Relaxed structures: InBO3

In InBO3, every In atom was replaced by Al, Sc or Ga. Each began in the structure of InBO3, and the atoms and the lattice relaxed within its symmetry.

InBO3 (R-3c), relaxed in r2SCAN+rVV10 (our DFT code):
{"group": "R-3c", "cell": {"a": 4.835, "c": 15.418}, "sites": [["B", "6a", 0, 0, 0.25], ["In", "6b", 0, 0, 0], ["O", "18e", 0, 0.2846, 0.25]]}

InBO3 (R-3c), relaxed in LDA (CP2K):
{"group": "R-3c", "cell": {"a": 4.83, "c": 15.308}, "sites": [["B", "6a", 0, 0, 0.25], ["In", "6b", 0, 0, 0], ["O", "18e", 0, 0.2847, 0.75]]}

ScBO3 (R-3c), relaxed in r2SCAN (our DFT code):
{"group": "R-3c", "cell": {"a": 4.763, "c": 15.301}, "sites": [["B", "6a", 0, 0, 0.25], ["O", "18e", 0, 0.2893, 0.75], ["Sc", "6b", 0, 0, 0]]}

ScBO3 (R-3c), relaxed in r2SCAN+rVV10 (our DFT code):
{"group": "R-3c", "cell": {"a": 4.757, "c": 15.223}, "sites": [["B", "6a", 0, 0, 0.25], ["O", "18e", 0, 0.2896, 0.75], ["Sc", "6b", 0, 0, 0]]}

GaBO3 (R-3c), relaxed in r2SCAN+rVV10 (our DFT code):
{"group": "R-3c", "cell": {"a": 4.566, "c": 14.134}, "sites": [["B", "6a", 0, 0, 0.25], ["Ga", "6b", 0, 0, 0], ["O", "18e", 0, 0.3014, 0.75]]}

ScBO3 (R-3c), held on the lattice of InBO3, relaxed in r2SCAN (our DFT code):
{"group": "R-3c", "cell": {"a": 4.84, "c": 15.511}, "sites": [["B", "6a", 0, 0, 0.25], ["O", "18e", 0, 0.2866, 0.25], ["Sc", "6b", 0, 0, 0]]}

ScBO3 (R-3c), held on the lattice of InBO3, relaxed in r2SCAN+rVV10 (our DFT code):
{"group": "R-3c", "cell": {"a": 4.835, "c": 15.418}, "sites": [["B", "6a", 0, 0, 0.25], ["O", "18e", 0, 0.2868, 0.75], ["Sc", "6b", 0, 0, 0]]}
